RuZn (Pm-3m)

This crystal was built from FeZn (P4/mmm) by replacing Fe by Ru.

Structure relaxed by PBEsol in the program GPAW. Also run on that structure: vdW-DF-cx+SOC (VASP). Relaxed separately: the machine-learned potential SevenNet-l3i5.

Computing times, on virtual CPUs of a shared AMD EPYC server
Method | k-points | One run
PBEsol (GPAW) | 14×14×10 | 2 min on 2 CPUs
vdW-DF-cx+SOC (VASP) | 14×14×10 | not given
r2SCAN (VASP) | 14×14×10 | not given
MS-PBEl (VASP) | 14×14×10 | not given
SevenNet-l3i5 | n/a | under 1 s on 1 CPU
PBEsol+DMFT (w2dynamics) | 18×18×18 | not given
One run is the wall time to compute the 2-atom cell from scratch, at fixed geometry with those k-points, plus any analysis of its bands, orbitals and charges, which differs between methods. DMFT's k-points and times are for primitive cells, which can have fewer atoms, and one run covers its bands and all the iterations of its loop.

The cell's proportions changed by 50% as it relaxed. A machine-learned potential finds that this structure, once disturbed, distorts and gains at least 86 meV per atom. The spins were started parallel, and another order may lie lower.

The crystal is cubic (Pm-3m). Its primitive cell in extended XYZ format, in Å:
2
Lattice="2.981 0 0 0 2.981 0 0 0 2.9802" pbc="T T T"
Ru 0 0 0
Zn 1.49 1.49 1.49

At 0 K, SevenNet-l3i5 finds it unstable, with imaginary vibration in a supercell of 16 atoms (down to 128i cm⁻¹). In PBEsol it is unstable against its elements.

Formation energy (eV/atom): PBEsol gives 0.168, SevenNet-l3i5 gives 0.170
Spin moment per atom (μB): PBEsol gives 0.38, vdW-DF-cx+SOC gives 0.30
Volume per atom (Å³): PBEsol gives 13.24, SevenNet-l3i5 gives 14.11
Bulk modulus (GPa): SevenNet-l3i5 gives 168

It has no band gap in PBEsol, and the states at the Fermi level are mainly Ru d. In Quantum ESPRESSO, PBEsol converged to another spin state. With 19×19×13 k-points in place of 14×14×10, PBEsol gives a spin moment per atom of 0.42 μB. Local-orbital optB88-vdW in the program SIESTA disagrees on the spin moment per atom, giving 0.01 μB. r2SCAN in the program VASP disagrees on the spin moment per atom, giving 0.58 μB. Dynamical mean-field theory (PBEsol+DMFT in w2dynamics; U = 4.7 eV and J = 0.62 eV on Ru d) describes the paramagnet at 600 K. Such results depend on U and J. The paramagnet is a Fermi liquid. It has a mass enhancement of 1.4 and no large unscreened d moment.